Relaxed structures: BaCd

In BaCd, every Cd atom was replaced by Li or Zn. Each began in the structure of BaCd, and the atoms and the lattice relaxed within its symmetry.

BaCd (Pm-3m), relaxed in revPBE+D3(BJ) (Quantum ESPRESSO):
{"group": "Pm-3m", "cell": {"a": 4.179}, "sites": [["Ba", "1a", 0, 0, 0], ["Cd", "1b", 0.5, 0.5, 0.5]]}

BaCd (Pm-3m), relaxed in BLYP (SIESTA):
{"group": "Pm-3m", "cell": {"a": 4.29}, "sites": [["Ba", "1a", 0, 0, 0], ["Cd", "1b", 0.5, 0.5, 0.5]]}

BaLi (Pm-3m), relaxed in PBEsol (our DFT code):
{"group": "Pm-3m", "cell": {"a": 4.342}, "sites": [["Ba", "1a", 0, 0, 0], ["Li", "1b", 0.5, 0.5, 0.5]]}

BaLi (Pm-3m), relaxed in revPBE+D3(BJ) (Quantum ESPRESSO):
{"group": "Pm-3m", "cell": {"a": 4.329}, "sites": [["Ba", "1a", 0, 0, 0], ["Li", "1b", 0.5, 0.5, 0.5]]}

BaLi (Pm-3m), relaxed in r2SCAN (our DFT code):
{"group": "Pm-3m", "cell": {"a": 4.457}, "sites": [["Ba", "1a", 0, 0, 0], ["Li", "1b", 0.5, 0.5, 0.5]]}

BaLi (Pm-3m), relaxed in BLYP (SIESTA):
{"group": "Pm-3m", "cell": {"a": 4.382}, "sites": [["Ba", "1a", 0, 0, 0], ["Li", "1b", 0.5, 0.5, 0.5]]}

BaZn (Pm-3m), relaxed in revPBE+D3(BJ) (Quantum ESPRESSO):
{"group": "Pm-3m", "cell": {"a": 4.032}, "sites": [["Ba", "1a", 0, 0, 0], ["Zn", "1b", 0.5, 0.5, 0.5]]}

BaZn (Pm-3m), relaxed in BLYP (SIESTA):
{"group": "Pm-3m", "cell": {"a": 4.064}, "sites": [["Ba", "1a", 0, 0, 0], ["Zn", "1b", 0.5, 0.5, 0.5]]}

BaZn (Pm-3m), held on the lattice of BaCd, relaxed in PBEsol (our DFT code):
{"group": "Pm-3m", "cell": {"a": 4.15}, "sites": [["Ba", "1a", 0, 0, 0], ["Zn", "1b", 0.5, 0.5, 0.5]]}

BaZn (Pm-3m), held on the lattice of BaCd, relaxed in revPBE+D3(BJ) (Quantum ESPRESSO):
{"group": "Pm-3m", "cell": {"a": 4.179}, "sites": [["Ba", "1a", 0, 0, 0], ["Zn", "1b", 0.5, 0.5, 0.5]]}

BaZn (Pm-3m), held on the lattice of BaCd, relaxed in r2SCAN (our DFT code):
{"group": "Pm-3m", "cell": {"a": 4.24}, "sites": [["Ba", "1a", 0, 0, 0], ["Zn", "1b", 0.5, 0.5, 0.5]]}

BaZn (Pm-3m), held on the lattice of BaCd, relaxed in BLYP (SIESTA):
{"group": "Pm-3m", "cell": {"a": 4.29}, "sites": [["Ba", "1a", 0, 0, 0], ["Zn", "1b", 0.5, 0.5, 0.5]]}
